Relaxed structures: PtIn2

In PtIn2, one Pt atom in 8 was replaced by Ru, Ta or W. All runs used one cell of 24 atoms, in which the atoms and the lattice relaxed.

Ru substituting for Pt in PtIn2 (Fm-3m), 1 in 8, relaxed in r2SCAN (our DFT code):
{"group": "Fm-3m", "cell": {"a": 12.795}, "sites": [["In", "32f", 0.1233, 0.1233, 0.1233], ["In", "32f", 0.1253, 0.1253, 0.3747], ["Pt", "4b", 0, 0, 0.5], ["Pt", "24d", 0, 0.25, 0.25], ["Ru", "4a", 0, 0, 0]]}

Ru substituting for Pt in PtIn2 (Fm-3m), 1 in 8, relaxed in PBEsol (our DFT code):
{"group": "Fm-3m", "cell": {"a": 12.729}, "sites": [["In", "32f", 0.1234, 0.1234, 0.1234], ["In", "32f", 0.1253, 0.1253, 0.3747], ["Pt", "4b", 0, 0, 0.5], ["Pt", "24d", 0, 0.25, 0.25], ["Ru", "4a", 0, 0, 0]]}

Ru substituting for Pt in PtIn2 (Fm-3m), 1 in 8, relaxed in MS0 (VASP):
{"group": "Fm-3m", "cell": {"a": 12.721}, "sites": [["In", "32f", 0.1234, 0.1234, 0.1234], ["In", "32f", 0.1254, 0.1254, 0.3746], ["Pt", "4b", 0, 0, 0.5], ["Pt", "24d", 0, 0.25, 0.25], ["Ru", "4a", 0, 0, 0]]}

Ru substituting for Pt in PtIn2 (Fm-3m), 1 in 8, relaxed in HSE06 (our DFT code):
{"group": "Fm-3m", "cell": {"a": 12.795}, "sites": [["In", "32f", 0.1232, 0.1232, 0.1232], ["In", "32f", 0.1254, 0.1254, 0.3746], ["Pt", "4b", 0, 0, 0.5], ["Pt", "24d", 0, 0.25, 0.25], ["Ru", "4a", 0, 0, 0]]}

Ta substituting for Pt in PtIn2 (Fm-3m), 1 in 8, relaxed in r2SCAN (our DFT code):
{"group": "Fm-3m", "cell": {"a": 12.893}, "sites": [["In", "32f", 0.1249, 0.1249, 0.3751], ["In", "32f", 0.1278, 0.1278, 0.1278], ["Pt", "4b", 0, 0, 0.5], ["Pt", "24d", 0, 0.25, 0.25], ["Ta", "4a", 0, 0, 0]]}

Ta substituting for Pt in PtIn2 (Fm-3m), 1 in 8, relaxed in PBEsol (our DFT code):
{"group": "Fm-3m", "cell": {"a": 12.824}, "sites": [["In", "32f", 0.1249, 0.1249, 0.3751], ["In", "32f", 0.1275, 0.1275, 0.1275], ["Pt", "4b", 0, 0, 0.5], ["Pt", "24d", 0, 0.25, 0.25], ["Ta", "4a", 0, 0, 0]]}

Ta substituting for Pt in PtIn2 (Fm-3m), 1 in 8, relaxed in MS0 (VASP):
{"group": "Fm-3m", "cell": {"a": 12.81}, "sites": [["In", "32f", 0.1247, 0.1247, 0.3753], ["In", "32f", 0.128, 0.128, 0.128], ["Pt", "4b", 0, 0, 0.5], ["Pt", "24d", 0, 0.25, 0.25], ["Ta", "4a", 0, 0, 0]]}

Ta substituting for Pt in PtIn2 (Fm-3m), 1 in 8, relaxed in HSE06 (our DFT code):
{"group": "Fm-3m", "cell": {"a": 12.898}, "sites": [["In", "32f", 0.1249, 0.1249, 0.3751], ["In", "32f", 0.1279, 0.1279, 0.1279], ["Pt", "4b", 0, 0, 0.5], ["Pt", "24d", 0, 0.25, 0.25], ["Ta", "4a", 0, 0, 0]]}

W substituting for Pt in PtIn2 (Fm-3m), 1 in 8, relaxed in r2SCAN (our DFT code):
{"group": "Fm-3m", "cell": {"a": 12.849}, "sites": [["In", "32f", 0.1252, 0.1252, 0.1252], ["In", "32f", 0.1253, 0.1253, 0.3747], ["Pt", "4b", 0, 0, 0.5], ["Pt", "24d", 0, 0.25, 0.25], ["W", "4a", 0, 0, 0]]}

W substituting for Pt in PtIn2 (Fm-3m), 1 in 8, relaxed in PBEsol (our DFT code):
{"group": "Fm-3m", "cell": {"a": 12.783}, "sites": [["In", "32f", 0.1252, 0.1252, 0.3748], ["In", "32f", 0.1253, 0.1253, 0.1253], ["Pt", "4b", 0, 0, 0.5], ["Pt", "24d", 0, 0.25, 0.25], ["W", "4a", 0, 0, 0]]}

W substituting for Pt in PtIn2 (Fm-3m), 1 in 8, relaxed in MS0 (VASP):
{"group": "Fm-3m", "cell": {"a": 12.767}, "sites": [["In", "32f", 0.1252, 0.1252, 0.3748], ["In", "32f", 0.1256, 0.1256, 0.1256], ["Pt", "4b", 0, 0, 0.5], ["Pt", "24d", 0, 0.25, 0.25], ["W", "4a", 0, 0, 0]]}

W substituting for Pt in PtIn2 (Fm-3m), 1 in 8, relaxed in HSE06 (our DFT code):
{"group": "Fm-3m", "cell": {"a": 12.85}, "sites": [["In", "32f", 0.125, 0.125, 0.125], ["In", "32f", 0.1253, 0.1253, 0.3747], ["Pt", "4b", 0, 0, 0.5], ["Pt", "24d", 0, 0.25, 0.25], ["W", "4a", 0, 0, 0]]}
